Crystal record: Ba4Sn4SiGe3 (P3m1)

This crystal was built from BaSnSi (P3m1; itself made from BaSi2 by substitution) by replacing 75% of the Si by Ge in an ordered pattern.

How was it computed?
We optimised the atoms and lattice with plane-wave PBEsol, keeping the symmetry. We then ran r2SCAN on the result. For comparison we relaxed it with the machine-learned potential PET-MAD-S 1.6.

Computing times, on virtual CPUs of a shared Intel Xeon (Granite Rapids) server
Method | k-points | One run
PBEsol | 5×3×3 | 72 s on 1 CPU
r2SCAN | 5×3×3 | 3 min on 4 CPUs
PET-MAD-S 1.6 | n/a | under 1 s on 1 CPU
One run is the wall time to compute the 12-atom cell from scratch, at fixed geometry with those k-points, plus any analysis of its bands, orbitals and charges, which differs between methods.

What does the calculation predict?
Property | PBEsol | PET-MAD-S 1.6 | r2SCAN
Band gap (eV) | 0.00 | n/a | 0.12
Formation energy (eV/atom) | −0.588 | −0.627 | n/a
Volume per atom (Å³) | 30.48 | 31.54 | n/a
Bulk modulus (GPa) | 43 | 41 | n/a

It has no band gap in PBEsol.

What is known of its stability?
At 0 K, PBEsol finds no imaginary vibration at the zone centre.

Where are the atoms?
The crystal is trigonal (P3m1). Its primitive cell in POSCAR format:
Ba4Sn4SiGe3
1.0
-5.3959 0 0
0 -4.4239 -7.6624
0 -8.8478 0
Ge Si Sn Ba
3 1 4 4
Direct
0.6117 0.0003 0.0003
0.6117 0.0003 0.4995
0.6117 0.4995 0.0003
0.6023 0.5 0.5
0.4174 0.1696 0.6652
0.4132 0.1667 0.1667
0.4174 0.6652 0.6652
0.4174 0.6652 0.1696
0.9785 0.8333 0.8333
0.9729 0.8309 0.3346
0.9729 0.3346 0.8309
0.9729 0.3346 0.3346